Relaxed structures: TiTa2NbC4

Biaxial strain was applied to TiTa2NbC4 in the (0001) plane. Positive strain is tensile. The atoms and the rest of the lattice relaxed, so that the only stress is the imposed one.

TiTa2NbC4 (R3m), relaxed in PBEsol (VASP):
{"group": "R3m", "cell": {"a": 3.122, "c": 30.513}, "sites": [["C", "3a", 0, 0, 0.1234], ["C", "3a", 0, 0, 0.3762], ["C", "3a", 0, 0, 0.6256], ["C", "3a", 0, 0, 0.8748], ["Nb", "3a", 0, 0, 0.4986], ["Ta", "3a", 0, 0, 0.0014], ["Ta", "3a", 0, 0, 0.2498], ["Ti", "3a", 0, 0, 0.7502]]}

TiTa2NbC4 (R3m), -2% biaxial strain in the (0001) plane, relaxed in PBEsol (VASP):
{"group": "R3m", "cell": {"a": 3.059, "c": 30.933}, "sites": [["C", "3a", 0, 0, 0.1253], ["C", "3a", 0, 0, 0.3744], ["C", "3a", 0, 0, 0.6235], ["C", "3a", 0, 0, 0.8769], ["Nb", "3a", 0, 0, 0.5014], ["Ta", "3a", 0, 0, 0.7501], ["Ta", "3a", 0, 0, 0.9986], ["Ti", "3a", 0, 0, 0.2499]]}

TiTa2NbC4 (R3m), -1% biaxial strain in the (0001) plane, relaxed in PBEsol (VASP):
{"group": "R3m", "cell": {"a": 3.091, "c": 30.719}, "sites": [["C", "3a", 0, 0, 0.1232], ["C", "3a", 0, 0, 0.3763], ["C", "3a", 0, 0, 0.6256], ["C", "3a", 0, 0, 0.8747], ["Nb", "3a", 0, 0, 0.4986], ["Ta", "3a", 0, 0, 0.0014], ["Ta", "3a", 0, 0, 0.2499], ["Ti", "3a", 0, 0, 0.7502]]}

TiTa2NbC4 (R3m), +1% biaxial strain in the (0001) plane, relaxed in PBEsol (VASP):
{"group": "R3m", "cell": {"a": 3.153, "c": 30.309}, "sites": [["C", "3a", 0, 0, 0.1235], ["C", "3a", 0, 0, 0.3761], ["C", "3a", 0, 0, 0.6256], ["C", "3a", 0, 0, 0.8748], ["Nb", "3a", 0, 0, 0.4986], ["Ta", "3a", 0, 0, 0.0014], ["Ta", "3a", 0, 0, 0.2498], ["Ti", "3a", 0, 0, 0.7502]]}

TiTa2NbC4 (R3m), +2% biaxial strain in the (0001) plane, relaxed in PBEsol (VASP):
{"group": "R3m", "cell": {"a": 3.184, "c": 30.11}, "sites": [["C", "3a", 0, 0, 0.1235], ["C", "3a", 0, 0, 0.376], ["C", "3a", 0, 0, 0.6255], ["C", "3a", 0, 0, 0.8749], ["Nb", "3a", 0, 0, 0.4986], ["Ta", "3a", 0, 0, 0.0015], ["Ta", "3a", 0, 0, 0.2498], ["Ti", "3a", 0, 0, 0.7502]]}

TiTa2NbC4 (R3m), +2% biaxial strain in the (0001) plane, other dimensions held, relaxed in PBEsol (VASP):
{"group": "R3m", "cell": {"a": 3.184, "c": 30.509}, "sites": [["C", "3a", 0, 0, 0.1236], ["C", "3a", 0, 0, 0.3758], ["C", "3a", 0, 0, 0.6255], ["C", "3a", 0, 0, 0.8749], ["Nb", "3a", 0, 0, 0.4987], ["Ta", "3a", 0, 0, 0.0014], ["Ta", "3a", 0, 0, 0.2498], ["Ti", "3a", 0, 0, 0.7502]]}
